Crystal record: InWN2 (P63/mmc)

InWN2 was modelled from FeWN2 (P63/mmc) by replacing Fe by In.

Structure relaxed by PBEsol in the program VASP. Relaxed separately: the machine-learned potential SevenNet-l3i5.

Computing times, on virtual CPUs of a shared server
Method | k-points | One run
PBEsol (VASP) | 13×13×2 | 2.3 min on 6 CPUs
r2SCAN (VASP) | 13×13×2 | 11 min on 12 CPUs
SevenNet-l3i5 | n/a | 2 s on 1 CPU
One run is the wall time to compute the 16-atom cell from scratch, at fixed geometry with those k-points, plus any analysis of its bands, orbitals and charges, which differs between methods.

A machine-learned potential finds that this structure, once disturbed, distorts and gains at least 129 meV per atom. The density of states is a broadened average over interpolated bands, and can be 20% or more from the value at the Fermi level itself. The orbitals' densities at the program's own Fermi level add up to more than the PBEsol density of states. Two such values in three are over 10% too low, and some by half.

The crystal is hexagonal (P63/mmc). Its 16-atom cell in POSCAR format:
InWN2
1.0
1.4766 0 2.5575
1.4766 0 -2.5575
0 25.9354 0
N In W
8 4 4
Direct
0.3333 0.6667 0.0782
0.6667 0.3333 0.3282
0.3333 0.6667 0.1718
0.6667 0.3333 0.4218
0.3333 0.6667 0.5782
0.6667 0.3333 0.8282
0.3333 0.6667 0.6718
0.6667 0.3333 0.9218
0 0 0.25
0 0 0
0 0 0.75
0 0 0.5
0 0 0.125
0 0 0.375
0 0 0.625
0 0 0.875

Property | PBEsol | SevenNet-l3i5
Formation energy (eV/atom) | −0.141 | −0.116
Volume per atom (Å³) | 12.24 | 11.52
Density of states within 0.4 eV of E_F (states/eV per atom) | 0.42 | n/a

It has no band gap in PBEsol, and the states at the Fermi level are mainly N p, W d and In s.

At 0 K, SevenNet-l3i5 finds it unstable, with imaginary vibration at the zone centre (down to 32i cm⁻¹).